Computed properties of CdZn3S3Se (Pm)

The starting structure is that of ZnS (P6_3mc), with 1/4 of the S replaced by Se and 1/4 of the Zn replaced by Cd in one ordered arrangement.

How was it computed?
Structure relaxed by PBEsol in the program VASP. Also run on that structure: the hybrid HSE06@PBE (GPAW). Relaxed separately: the machine-learned potential PET-MAD-S 1.6.

Computing times, on virtual CPUs of a shared Intel Xeon server
Method | k-points | One run
PBEsol (VASP) | 4×6×4 | not given
GLLB-SC (GPAW) | 4×6×4 | 84 s on 2 CPUs
HSE06@PBE (GPAW) | 2×3×2 | 69 s on 2 CPUs
PET-MAD-S 1.6 | n/a | under 1 s on 1 CPU
One run is the wall time to compute the 8-atom cell from scratch, at fixed geometry with those k-points, plus any analysis of its bands, orbitals and charges, which differs between methods.

The formation energy's elemental references include the S8 molecule.

Where are the atoms?
The crystal is monoclinic, Pm (No. 6), with a = 6.437 Å, b = 3.903 Å, c = 6.791 Å, β = 90.0°. Its sites are S 1b (0.367, 1/2, 0.180), 1a (0.364, 0, 0.651), 1b (0.899, 1/2, 0.834); Zn 1b (0.006, 1/2, 0.163), 1a (0.485, 0, 0.332), 1a (0.005, 0, 0.670); Se 1a (0.866, 0, 0.333); Cd 1b (0.509, 1/2, 0.835). Cd has 4 S at 2.50 to 2.51 Å.

What is known of its stability?
At 0 K, PBEsol finds no imaginary vibration at the zone centre.

What does the calculation predict?
Band gap (eV): PBEsol gives 1.50, HSE06@PBE gives 2.71
Formation energy (eV/atom): PBEsol gives −0.718, PET-MAD-S 1.6 gives −0.927
Volume per atom (Å³): PBEsol gives 21.33, PET-MAD-S 1.6 gives 21.73
Mean static permittivity: PBEsol gives 9.4
Bulk modulus (GPa): PBEsol gives 70, PET-MAD-S 1.6 gives 67
Harmonic-mean electron mass (m_e): PBEsol gives 0.137

In PBEsol the gap is direct; the valence edge is mainly S p and Se p; the conduction edge is mainly Zn s and S s.